Crystal record: LiVSe2 (R3m)

The starting structure is a calculated one from the Alexandria database (agm005111174).

Method
The geometry is from HSE06 (our DFT code, 420 eV cutoff) under symmetry constraints. Single-point runs followed with SCAN+rVV10 (VASP). Values from r2SCAN (our DFT code) and the machine-learned potential PET-OMAD-S+D3(BJ) follow a separate relaxation.

Computing times, on virtual CPUs of a shared AMD EPYC server
Method | k-points | One run
HSE06 (our DFT code) | 9×9×9 | 47 s on 4 CPUs
r2SCAN (our DFT code) | 9×9×9 | 35 s on 1 CPU
SCAN+rVV10 (VASP) | 9×9×9 | not given
r2SCAN+rVV10 (VASP) | 9×9×9 | not given
PET-OMAD-S+D3(BJ) | n/a | under 1 s on 1 CPU
PBEsol+DMFT (w2dynamics) | 12×12×12 | not given
One run is the wall time to compute the 4-atom cell from scratch, at fixed geometry with those k-points, plus any analysis of its bands, orbitals and charges, which differs between methods. DMFT's k-points and times are for primitive cells, which can have fewer atoms, and one run covers its bands and all the iterations of its loop.

SCAN+rVV10 is the meta-GGA SCAN with nonlocal correlation for dispersion forces. SCAN+rVV10 typically makes a semiconductor's gap 0.8 eV too narrow.

Structure
The crystal is trigonal (R3m). Its primitive cell in POSCAR format:
LiVSe2
1.0
1.6877 2.9232 0
-1.6877 2.9232 0
0 -1.9488 6.707
Li V Se
1 1 2
Direct
0.9995 0.9995 0.9985
0.8367 0.8367 0.5102
0.5797 0.5797 0.7391
0.4265 0.4265 0.2796

Li has 6 Se at 2.61 to 2.71 Å; V has 6 Se at 2.48 to 2.49 Å.

Properties
Band gap (eV): HSE06 gives 0.85, r2SCAN gives 0.46, SCAN+rVV10 gives 0.55
Formation energy (eV/atom): HSE06 gives −1.026, r2SCAN gives −1.042, PET-OMAD-S+D3(BJ) gives −0.986
Volume per atom (Å³): HSE06 gives 16.54, r2SCAN gives 16.96, PET-OMAD-S+D3(BJ) gives 15.49
Bulk modulus (GPa): PET-OMAD-S+D3(BJ) gives 79
Harmonic-mean electron mass (m_e): r2SCAN gives 1.048, SCAN+rVV10 gives 0.987
Harmonic-mean hole mass (m_e): r2SCAN gives 1.26, SCAN+rVV10 gives 1.27
Shear modulus (GPa): PET-OMAD-S+D3(BJ) gives 50

Dynamical mean-field theory (PBEsol+DMFT in w2dynamics; U = 4.9 eV and J = 0.64 eV on V d; a static U of 3 eV on Se p) describes the paramagnet at 600 K. Such results depend on U and J, and a gap is typically 0.6 eV off. The paramagnet is an insulator, whose states are 88% V d just below the gap and 82% just above. It has a gap of about 0.4 eV and no large unscreened d moment.

Experiment
A sample of this composition has been made, with a cell that fits Pm (Kojima et al., 2023).

Stability
At 0 K, PBEsol in our DFT code finds no imaginary vibration at the zone centre.